Relaxed structures: Co3CuAl4

Films of Co3CuAl4 with (110) faces were cut to different thicknesses. Each has the bulk's composition, and bare surfaces. Indices refer to the conventional cell of the ordered crystal (P2/m). The in-plane lattice was held at the bulk's, and all atoms relaxed.

Co3CuAl4 (P2/m), relaxed in r2SCAN+rVV10:
{"group": "P2/m", "cell": {"a": 4.054, "b": 2.797, "c": 8.396, "beta": 97.89}, "sites": [["Al", "1b", 0, 0.5, 0], ["Al", "1g", 0.5, 0, 0.5], ["Al", "2m", 0.0783, 0, 0.7332], ["Co", "1f", 0, 0.5, 0.5], ["Co", "2n", 0.4163, 0.5, 0.2548], ["Cu", "1d", 0.5, 0, 0]]}

The (110) surface of Co3CuAl4 (P2/m), 4.6 Å film, spin-polarized, relaxed in r2SCAN:
16
Lattice="8.4167 0.0363 0 -0.5817 4.9012 0 0 0 17.2016" pbc="T T F"
Al -0.092 4.377 7.245
Al 6.627 0.696 7.287
Al 4.441 1.981 7.259
Al 2.203 3.183 7.261
Cu 0.208 1.886 7.557
Co 2.468 0.699 7.727
Co 6.402 3.168 7.846
Co 4.121 4.405 7.758
Co 3.118 2.24 9.443
Co 0.837 3.477 9.356
Co 5.354 1.045 9.474
Cu 7.032 4.76 9.645
Al 1.194 1.048 9.914
Al 5.037 3.463 9.941
Al 2.799 4.665 9.943
Al 7.332 2.269 9.956

The (110) surface of Co3CuAl4 (P2/m), 4.6 Å film, spin-polarized, relaxed in PBEsol:
16
Lattice="8.4298 -0.0093 0 -0.6091 4.9005 0 0 0 17.2016" pbc="T T F"
Al -0.117 4.353 7.209
Al 6.581 0.556 7.323
Al 4.448 1.975 7.28
Al 2.154 3.061 7.322
Cu 0.143 1.834 7.601
Co 2.483 0.611 7.733
Co 4.003 4.374 7.782
Co 6.443 3.07 7.883
Co 0.772 3.531 9.318
Co 3.212 2.227 9.42
Co 5.341 1.09 9.469
Cu 7.072 4.767 9.601
Al 1.243 1.144 9.879
Al 5.061 3.54 9.879
Al 2.767 4.626 9.921
Al 7.332 2.248 9.993

The (110) surface of Co3CuAl4 (P2/m), 4.6 Å film, spin-polarized, relaxed in r2SCAN+rVV10:
16
Lattice="8.3951 0.0389 0 -0.5786 4.8911 0 0 0 17.2016" pbc="T T F"
Al 4.425 1.971 7.25
Al -0.094 4.357 7.239
Al 6.605 0.69 7.269
Al 2.192 3.167 7.257
Cu 0.202 1.87 7.588
Co 2.458 0.69 7.736
Co 6.381 3.158 7.842
Co 4.107 4.391 7.762
Co 3.116 2.243 9.439
Co 0.843 3.477 9.359
Co 5.343 1.054 9.466
Cu 7.021 4.765 9.614
Al 1.197 1.054 9.933
Al 5.031 3.467 9.945
Al 7.317 2.277 9.963
Al 2.798 4.663 9.952

The (110) surface of Co3CuAl4 (P2/m), 6.9 Å film, relaxed in r2SCAN:
24
Lattice="8.4167 0.0363 0 -0.5817 4.9012 0 0 0 19.4982" pbc="T T F"
Al 6.281 0.347 6.71
Co 6.143 2.827 7.006
Al -0.307 4.108 7.194
Al 4.028 1.707 7.409
Cu -0.158 1.602 7.476
Co 3.783 4.176 7.559
Al 1.819 2.977 8.189
Co 2.031 0.496 8.254
Co 5.92 1.254 9.02
Al 5.543 3.705 9.03
Al 3.907 0.074 9.749
Cu 8.116 0.092 9.749
Co 3.616 2.525 9.749
Al 7.825 2.543 9.749
Al 1.689 1.345 10.468
Co 1.313 3.795 10.478
Co 5.202 4.553 11.244
Al 5.414 2.073 11.31
Co 3.45 0.874 11.939
Cu 7.39 3.447 12.022
Al 3.204 3.343 12.089
Al 7.539 0.942 12.305
Co 1.089 2.222 12.492
Al 0.952 4.703 12.788

The (110) surface of Co3CuAl4 (P2/m), 6.9 Å film, relaxed in PBEsol:
24
Lattice="8.4298 -0.0093 0 -0.6091 4.9005 0 0 0 19.4982" pbc="T T F"
Al 6.295 0.303 6.704
Co 6.146 2.786 7.04
Al -0.314 4.103 7.17
Al 4.019 1.671 7.396
Cu -0.167 1.594 7.494
Co 3.781 4.144 7.559
Co 2.032 0.476 8.242
Al 1.814 2.96 8.185
Co 5.929 1.232 9.015
Al 5.53 3.688 9.05
Cu 8.128 0.048 9.749
Al 3.913 0.053 9.749
Co 3.608 2.503 9.749
Al 7.823 2.498 9.749
Al 1.687 1.318 10.448
Co 1.288 3.774 10.484
Al 5.403 2.046 11.314
Co 5.184 4.53 11.256
Co 3.436 0.862 11.939
Cu 7.383 3.412 12.005
Al 3.198 3.335 12.102
Al 7.531 0.903 12.328
Co 1.071 2.22 12.458
Al 0.922 4.703 12.795

The (110) surface of Co3CuAl4 (P2/m), 6.9 Å film, relaxed in r2SCAN+rVV10:
24
Lattice="8.3951 0.0389 0 -0.5786 4.8911 0 0 0 19.4982" pbc="T T F"
Al 6.249 0.344 6.693
Co 6.111 2.817 6.992
Al -0.316 4.094 7.188
Al 4 1.699 7.407
Cu -0.175 1.593 7.485
Co 3.761 4.165 7.559
Al 1.802 2.969 8.201
Co 2.008 0.492 8.268
Co 5.904 1.253 9.007
Al 5.531 3.699 9.017
Al 3.897 0.075 9.749
Cu 8.095 0.095 9.749
Co 3.608 2.521 9.749
Al 7.805 2.54 9.749
Al 1.685 1.342 10.481
Co 1.312 3.789 10.491
Co 5.207 4.549 11.23
Al 5.414 2.072 11.297
Co 3.454 0.877 11.939
Cu 7.39 3.448 12.013
Al 3.216 3.342 12.092
Al 7.532 0.947 12.311
Co 1.105 2.224 12.506
Al 0.967 4.698 12.805

The (110) surface of Co3CuAl4 (P2/m), 9.2 Å film, relaxed in r2SCAN:
32
Lattice="8.4167 0.0363 0 -0.5817 4.9012 0 0 0 21.7948" pbc="T T F"
Al 6.312 0.363 6.677
Co 6.181 2.837 6.973
Al -0.259 4.144 7.131
Cu -0.109 1.643 7.393
Al 4.046 1.725 7.426
Co 3.801 4.202 7.565
Al 1.846 3.023 8.232
Co 2.023 0.543 8.333
Co 5.964 1.24 9.001
Al 5.57 3.704 8.982
Al 7.873 2.591 9.643
Cu 8.174 0.129 9.656
Al 3.947 0.09 9.77
Co 3.649 2.532 9.771
Al 1.709 1.42 10.588
Co 1.319 3.843 10.567
Al 5.517 2.033 11.207
Co 5.325 4.511 11.228
Co 3.577 0.921 12.024
Al 3.279 3.363 12.025
Cu 7.469 3.36 12.139
Al 7.77 0.898 12.151
Co 1.262 2.213 12.793
Al 1.075 4.65 12.813
Co 5.203 2.91 13.462
Al 5.38 0.43 13.563
Co 2.843 4.152 14.23
Al 3.18 1.727 14.369
Cu 7.335 1.81 14.402
Al 6.903 4.21 14.663
Co 1.045 0.616 14.822
Al 0.914 3.09 15.118

The (110) surface of Co3CuAl4 (P2/m), 9.2 Å film, relaxed in PBEsol:
32
Lattice="8.4298 -0.0093 0 -0.6091 4.9005 0 0 0 21.7948" pbc="T T F"
Al 6.339 0.322 6.682
Co 6.204 2.804 7.014
Al -0.245 4.144 7.105
Cu -0.111 1.638 7.433
Al 4.058 1.701 7.415
Co 3.806 4.179 7.57
Al 1.851 2.994 8.223
Co 2.053 0.515 8.314
Co 5.986 1.227 9.011
Al 5.564 3.695 9.006
Cu 8.207 0.109 9.61
Al 7.866 2.574 9.676
Al 3.964 0.073 9.776
Co 3.65 2.511 9.768
Co 1.299 3.83 10.55
Al 1.714 1.405 10.571
Al 5.505 2.006 11.224
Co 5.311 4.482 11.245
Co 3.569 0.9 12.027
Al 3.254 3.338 12.019
Al 7.782 0.828 12.118
Cu 7.442 3.292 12.184
Co 1.232 2.183 12.783
Al 1.045 4.616 12.788
Co 5.166 2.896 13.481
Al 5.367 0.416 13.572
Co 2.803 4.133 14.225
Al 3.16 1.71 14.38
Cu 7.329 1.773 14.362
Al 6.854 4.168 14.689
Co 1.014 0.606 14.781
Al 0.88 3.089 15.113

The (110) surface of Co3CuAl4 (P2/m), 9.2 Å film, relaxed in r2SCAN+rVV10:
32
Lattice="8.3951 0.0389 0 -0.5786 4.8911 0 0 0 21.7948" pbc="T T F"
Al 6.273 0.358 6.66
Co 6.14 2.827 6.96
Al -0.277 4.129 7.134
Cu -0.137 1.632 7.417
Al 4.011 1.717 7.423
Co 3.774 4.19 7.566
Al 1.823 3.014 8.244
Co 1.999 0.538 8.347
Co 5.943 1.24 8.988
Al 5.552 3.699 8.971
Cu 8.146 0.131 9.661
Al 7.847 2.59 9.66
Al 3.933 0.091 9.771
Co 3.635 2.527 9.77
Al 1.702 1.42 10.599
Co 1.312 3.839 10.579
Al 5.506 2.028 11.196
Co 5.318 4.501 11.216
Co 3.573 0.921 12.024
Al 3.276 3.357 12.024
Al 7.757 0.897 12.134
Cu 7.458 3.356 12.134
Co 1.265 2.208 12.807
Al 1.078 4.64 12.824
Co 5.21 2.91 13.448
Al 5.386 0.434 13.551
Co 2.855 4.15 14.228
Al 3.197 1.731 14.372
Cu 7.345 1.816 14.378
Al 6.907 4.21 14.661
Co 1.068 0.621 14.834
Al 0.935 3.09 15.135

The (110) surface of Co3CuAl4 (P2/m), 11.5 Å film, relaxed in r2SCAN:
40
Lattice="8.4167 0.0363 0 -0.5817 4.9012 0 0 0 24.0913" pbc="T T F"
Al 6.363 0.383 6.699
Co 6.234 2.849 6.997
Al -0.203 4.162 7.11
Cu -0.025 1.663 7.309
Al 4.083 1.728 7.443
Co 3.851 4.206 7.568
Al 1.891 3.053 8.247
Co 2.045 0.566 8.354
Co 5.98 1.234 9.018
Al 5.59 3.704 8.995
Al 7.918 2.584 9.537
Cu 8.202 0.128 9.634
Al 3.957 0.092 9.779
Co 3.666 2.538 9.789
Al 1.731 1.44 10.615
Co 1.32 3.859 10.618
Al 5.539 2.051 11.19
Co 5.349 4.52 11.226
Co 3.61 0.928 12.046
Al 7.818 0.946 12.046
Al 3.319 3.379 12.046
Cu 7.527 3.397 12.046
Co 1.288 2.238 12.866
Al 1.098 4.706 12.901
Al 5.488 0.416 13.477
Co 5.318 2.898 13.473
Al 3.262 1.764 14.312
Co 2.972 4.219 14.302
Cu 7.434 1.764 14.457
Al 7.136 4.209 14.554
Co 1.239 0.622 15.073
Al 1.047 3.053 15.096
Co 5.174 1.29 15.738
Al 4.747 3.705 15.845
Co 2.787 2.552 16.524
Al 3.136 0.128 16.649
Cu 7.244 0.194 16.783
Al 6.841 2.595 16.981
Co 0.403 3.908 17.095
Al 0.856 1.473 17.393

The (110) surface of Co3CuAl4 (P2/m), 11.5 Å film, relaxed in PBEsol:
40
Lattice="8.4298 -0.0093 0 -0.6091 4.9005 0 0 0 24.0913" pbc="T T F"
Al 6.362 0.329 6.685
Co 6.223 2.802 7.01
Al -0.223 4.149 7.103
Cu -0.062 1.643 7.365
Al 4.07 1.691 7.431
Co 3.832 4.171 7.569
Al 1.875 3.014 8.244
Co 2.05 0.528 8.345
Co 5.993 1.211 9.008
Al 5.579 3.686 9.003
Cu 8.219 0.1 9.627
Al 7.907 2.559 9.576
Al 3.967 0.066 9.783
Co 3.66 2.51 9.784
Al 1.734 1.413 10.608
Co 1.298 3.832 10.616
Al 5.534 2.028 11.191
Co 5.343 4.498 11.234
Co 3.61 0.908 12.046
Al 7.825 0.903 12.046
Al 3.306 3.358 12.046
Cu 7.521 3.353 12.046
Co 1.269 2.219 12.857
Al 1.077 4.689 12.9
Al 5.486 0.403 13.483
Co 5.313 2.884 13.475
Al 3.253 1.749 14.309
Co 2.952 4.206 14.307
Cu 7.431 1.707 14.465
Al 7.134 4.148 14.515
Co 1.227 0.604 15.083
Al 1.033 3.03 15.088
Co 5.17 1.288 15.746
Al 4.736 3.702 15.848
Co 2.779 2.546 16.522
Al 3.15 0.125 16.66
Cu 7.282 0.172 16.726
Al 6.834 2.567 16.988
Co 0.388 3.914 17.081
Al 0.858 1.486 17.406

The (110) surface of Co3CuAl4 (P2/m), 11.5 Å film, relaxed in r2SCAN+rVV10:
40
Lattice="8.3951 0.0389 0 -0.5786 4.8911 0 0 0 24.0913" pbc="T T F"
Al 6.323 0.376 6.684
Co 6.192 2.84 6.988
Al -0.222 4.146 7.12
Cu -0.058 1.65 7.347
Al 4.049 1.722 7.442
Co 3.82 4.194 7.574
Al 1.866 3.041 8.262
Co 2.022 0.56 8.37
Co 5.96 1.232 9.006
Al 5.572 3.698 8.988
Cu 8.173 0.132 9.643
Al 7.888 2.585 9.568
Al 3.943 0.094 9.783
Co 3.652 2.534 9.791
Al 1.722 1.439 10.625
Co 1.315 3.855 10.628
Al 5.528 2.045 11.182
Co 5.34 4.508 11.218
Co 3.601 0.927 12.046
Al 7.798 0.947 12.046
Al 3.311 3.373 12.046
Cu 7.509 3.392 12.046
Co 1.283 2.237 12.873
Al 1.095 4.701 12.909
Al 5.479 0.416 13.467
Co 5.307 2.891 13.463
Al 3.258 1.761 14.308
Co 2.97 4.212 14.3
Cu 7.423 1.762 14.449
Al 7.129 4.199 14.523
Co 1.241 0.623 15.085
Al 1.05 3.048 15.104
Co 5.179 1.295 15.721
Al 4.756 3.704 15.829
Co 2.802 2.552 16.518
Al 3.152 0.133 16.649
Cu 7.259 0.205 16.744
Al 6.844 2.6 16.972
Co 0.43 3.906 17.104
Al 0.878 1.478 17.407
